Crystal record: MgMnSSe (Cm)

MgMnSSe was built from HgZnSSe (P3m1; itself made from ZnSe by substitution) by replacing Zn by Mn, then replacing Hg by Mg.

GPAW relaxed the cell in PBEsol, with GPAW's PBE PAW data sets, plane waves to 550 eV, Gaussian smearing of 0.02 eV. A copy was also relaxed with the machine-learned potential PET-OMat-S.

Computing times, on virtual CPUs of a shared server
Method | k-points | One run
PBEsol (GPAW) | 6×4×6 | 2 min on 8 CPUs
PET-OMat-S | n/a | under 1 s on 1 CPU
One run is the wall time to compute the 8-atom cell from scratch, at fixed geometry with those k-points, plus any analysis of its bands, orbitals and charges, which differs between methods.

The formation energy's elemental references include antiferromagnetic fcc Mn and the S8 molecule. Bulk MgMnSSe was computed with one antiparallel order, which can lower its symmetry. At its relaxed geometry under PBEsol, the parallel order ends about 200 meV per magnetic atom higher, and no other order was tried.

The crystal is monoclinic (Cm). Its 8-atom cell in POSCAR format:
MgMnSSe
1.0
0 -4.0676 0
-6.9111 0 -0.0127
-3.3559 2.0338 -6.5722
S Mn Se Mg
2 2 2 2
Direct
0.9361 0.7339 0.8723
0.4361 0.2339 0.8723
0.7557 0.9086 0.5115
0.2557 0.4086 0.5115
0.1903 0.14 0.3807
0.6903 0.64 0.3807
0.9928 0.3425 0.9856
0.4928 0.8425 0.9856

Property | PBEsol | PET-OMat-S
Band gap (eV) | 1.36 | n/a
Formation energy (eV/atom) | −0.835 | −0.913
Volume per atom (Å³) | 23.07 | 24.41
Bulk modulus (GPa) | n/a | 52
Harmonic-mean electron mass (m_e) | 1.688 | n/a
Harmonic-mean hole mass (m_e) | 1.26 | n/a

In PBEsol the gap is indirect; the valence edge is mainly Mn d and Se p; the conduction edge is mainly Mn d. Local-orbital LDA in the program CP2K has no result, as its relaxation didn't settle in 14 steps.

At 0 K, PET-OMat-S finds no imaginary vibration in a supercell of 16 atoms.